Relaxed structures: SnZnO2

Hydrostatic pressure was applied to SnZnO2. The atoms and the lattice relaxed at each pressure.

SnZnO2 (P4mm), at 0.5 GPa, relaxed in PBE+D3(BJ) (GPAW):
{"group": "P4mm", "cell": {"a": 3.866, "c": 4.366}, "sites": [["O", "2c", 0, 0.5, 0.9696], ["Sn", "1a", 0, 0, 0.2217], ["Zn", "1b", 0.5, 0.5, 0.8391]]}

SnZnO2 (P4mm), at 1 GPa, relaxed in PBE+D3(BJ) (GPAW):
{"group": "P4mm", "cell": {"a": 3.86, "c": 4.296}, "sites": [["O", "2c", 0, 0.5, 0.9695], ["Sn", "1a", 0, 0, 0.2255], ["Zn", "1b", 0.5, 0.5, 0.8355]]}

SnZnO2 (P4mm), at 1.5 GPa, relaxed in PBE+D3(BJ) (GPAW):
{"group": "P4mm", "cell": {"a": 3.855, "c": 4.236}, "sites": [["O", "2c", 0, 0.5, 0.9694], ["Sn", "1a", 0, 0, 0.2289], ["Zn", "1b", 0.5, 0.5, 0.8324]]}
